Relaxed structures: Cr

In pure Cr, a fraction x of the Cr atoms was replaced by Mo. Every composition used one cell of 4 atoms, and the atoms and the lattice relaxed.

CrMo (Pm-3m), relaxed in WC (Quantum ESPRESSO) (doubtful):
{"group": "Pm-3m", "cell": {"a": 2.989}, "sites": [["Cr", "1b", 0.5, 0.5, 0.5], ["Mo", "1a", 0, 0, 0]]}
